Crystal record: Pd2AuSn (Pmmm)

This crystal was modelled from Pd2CuSn (Pmma) by relaxing it anew from a structure of space group Pmmm, then replacing Cu by Au.

The geometry is from r2SCAN (VASP, 500 eV cutoff) under symmetry constraints. Values from PBEsol (VASP) and the machine-learned potential PET-MAD-S 1.6 follow a separate relaxation.

Computing times, on virtual CPUs of a shared Intel Xeon server
Method | k-points | One run
r2SCAN (VASP) | 9×4×4 | 5.5 min on 16 CPUs
PBEsol (VASP) | 9×4×4 | 3.2 min on 8 CPUs
r2SCAN-L (VASP) | 9×4×4 | 2.7 min on 16 CPUs
TPSS (VASP) | 9×4×4 | 6.1 min on 16 CPUs
PET-MAD-S 1.6 | n/a | under 1 s on 1 CPU
One run is the wall time to compute the 16-atom cell from scratch, at fixed geometry with those k-points, plus any analysis of its bands, orbitals and charges, which differs between methods.

Optical values are for the mean permittivity over polarisations, from direct transitions, broadened by 0.1 eV or more, and lack excitons, local fields and phonons. They have a k-mesh of their own (12×6×6), which can leave them a few per cent off. Free electrons have Gaussian fillings of 0.2 eV here, and an assumed damping of 0.1 eV. In tests on known metals, the reflectance of orange or red light was typically 5 points off, but up to 30 in coloured ones such as copper and gold. In tests on known crystals, the index and extinction at 193 nm were typically 0.1 off, and at times 0.6.

The crystal is orthorhombic (Pmmm). Its primitive cell in extended XYZ format, in Å:
16
Lattice="4.0203 0 0 0 8.1465 0 0 0 8.2674" pbc="T T T"
Au 0 0 4.134
Au 0 4.073 0
Au 2.01 2.086 4.134
Au 2.01 6.061 4.134
Pd 0 0 0
Pd 0 4.073 4.134
Pd 2.01 2.022 0
Pd 2.01 6.125 0
Pd 2.01 0 2.071
Pd 2.01 0 6.196
Pd 2.01 4.073 2.058
Pd 2.01 4.073 6.21
Sn 0 2.022 1.977
Sn 0 6.125 6.29
Sn 0 6.125 1.977
Sn 0 2.022 6.29

At 0 K, PET-MAD-S 1.6 finds no imaginary vibration in a supercell of 32 atoms.

Property | r2SCAN | PBEsol | PET-MAD-S 1.6
Formation energy (eV/atom) | −0.324 | −0.372 | −0.339
Volume per atom (Å³) | 16.92 | 16.49 | 16.95
Reflectance at 589 nm (%) | 59.2 | 58.9 | n/a
Refractive index at 589 nm | 2.62 | 2.80 | n/a
Extinction coefficient at 193 nm | 1.86 | 1.90 | n/a
Bulk modulus (GPa) | n/a | n/a | 124

It has no band gap in r2SCAN.